Relaxed structures: Sn2SSe3

In a sheet of Sn2SSe3, every Sn atom was replaced by Ti, Ge or Hf. Each began in the structure of Sn2SSe3, and the atoms and the in-plane lattice relaxed within its symmetry.

A sheet of Ti2SSe3, relaxed in PBE (GPAW):
12
Lattice="3.5039 0 0 0 12.1077 0 0 0 16.2732" pbc="T T F"
Se 2.628 6.586 6.533
Se 0.876 3.528 6.558
Se 0.876 9.625 6.582
S 2.628 0.537 6.782
Ti 0.876 1.522 8.128
Ti 2.628 4.577 8.145
Ti 0.876 7.561 8.129
Ti 2.628 10.646 8.145
S 0.876 5.561 9.491
Se 2.628 2.57 9.715
Se 2.628 8.582 9.691
Se 0.876 11.621 9.74

A sheet of Ge2SSe3, relaxed in PBE (GPAW):
12
Lattice="3.5558 0 0 0 12.4535 0 0 0 16.179" pbc="T T F"
Se 2.667 6.754 6.519
Se 0.889 3.601 6.553
Se 0.889 9.928 6.576
S 2.667 0.523 6.755
Ge 0.889 1.563 8.096
Ge 2.667 4.709 8.083
Ge 0.889 7.781 8.074
Ge 2.667 10.945 8.105
S 0.889 5.75 9.424
Se 2.667 2.672 9.626
Se 2.667 8.799 9.603
Se 0.889 11.973 9.66

A sheet of Hf2SSe3, relaxed in PBE (GPAW) (doubtful):
12
Lattice="3.7442 0 0 0 12.9453 0 0 0 16.405" pbc="T T F"
Se 0.936 3.745 6.59
Se 2.808 7.044 6.552
Se 0.936 10.317 6.632
S 2.808 0.571 6.862
Hf 0.936 1.632 8.235
Hf 2.808 4.889 8.17
Hf 0.936 8.096 8.163
Hf 2.808 11.37 8.242
S 0.936 5.949 9.543
Se 2.808 2.775 9.815
Se 2.808 9.149 9.773
Se 0.936 12.422 9.853

A sheet of Ge2SSe3, held on the lattice of Sn2SSe3, relaxed in PBE (GPAW):
12
Lattice="3.8258 0 0 0 13.2102 0 0 0 16.2515" pbc="T T F"
Se 2.869 7.163 6.632
Se 0.956 3.821 6.654
Se 0.956 10.547 6.681
S 2.869 0.573 6.856
Ge 2.869 4.985 8.097
Ge 0.956 8.224 8.138
Ge 2.869 11.64 8.113
Ge 0.956 1.669 8.155
S 0.956 6.082 9.395
Se 2.869 2.833 9.598
Se 2.869 9.317 9.571
Se 0.956 12.701 9.619
